Relaxed structures: SnGe5Si2

One point defect at a time was put into SnGe5Si2: Ge vacancy (site 2 of 4); Ge vacancy (site 3 of 4). The perfect cell has 32 atoms. Its lattice was held, and the atoms relaxed.

SnGe5Si2 (Amm2), relaxed in r2SCAN+SOC:
{"group": "Amm2", "cell": {"a": 4.042, "b": 8.123, "c": 11.464}, "sites": [["Ge", "2a", 0, 0, 0.9966], ["Ge", "2b", 0.5, 0, 0.1248], ["Ge", "2b", 0.5, 0, 0.6348], ["Ge", "4e", 0.5, 0.2492, 0.7527], ["Si", "4d", 0, 0.2403, 0.8708], ["Sn", "2a", 0, 0, 0.497]]}

A neutral Ge vacancy (site 2 of 4) in SnGe5Si2 (Amm2), 32-atom cell, relaxed in r2SCAN:
{"group": "Imm2", "cell": {"a": 8.12, "b": 16.154, "c": 11.462}, "sites": [["Ge", "2a", 0, 0, 0.124], ["Ge", "2a", 0, 0, 0.6196], ["Ge", "2b", 0, 0.5, 0.634], ["Ge", "4c", 0.2116, 0, 0.7644], ["Ge", "4c", 0.2489, 0, 0.2504], ["Ge", "4d", 0, 0.1313, 0.0049], ["Ge", "4d", 0, 0.2505, 0.6319], ["Ge", "4d", 0, 0.2617, 0.1278], ["Ge", "4d", 0, 0.3918, 0.9981], ["Ge", "8e", 0.2466, 0.2486, 0.7521], ["Si", "8e", 0.2313, 0.1263, 0.874], ["Si", "8e", 0.2348, 0.3756, 0.8687], ["Sn", "4d", 0, 0.1283, 0.4886], ["Sn", "4d", 0, 0.3764, 0.4931]]}

A neutral Ge vacancy (site 2 of 4) in SnGe5Si2 (Amm2), 32-atom cell, relaxed in PBEsol:
{"group": "Imm2", "cell": {"a": 8.119, "b": 16.16, "c": 11.441}, "sites": [["Ge", "2a", 0, 0, 0.6351], ["Ge", "2b", 0, 0.5, 0.1238], ["Ge", "2b", 0, 0.5, 0.6473], ["Ge", "4c", 0.2218, 0, 0.2381], ["Ge", "4c", 0.2494, 0.5, 0.2533], ["Ge", "4d", 0, 0.1109, 0.0076], ["Ge", "4d", 0, 0.2456, 0.1225], ["Ge", "4d", 0, 0.2511, 0.6365], ["Ge", "4d", 0, 0.3746, 0.9941], ["Ge", "8e", 0.2492, 0.2498, 0.2548], ["Si", "8e", 0.2345, 0.1238, 0.8744], ["Si", "8e", 0.2398, 0.3783, 0.8663], ["Sn", "4d", 0, 0.1261, 0.4944], ["Sn", "4d", 0, 0.3787, 0.4968]]}
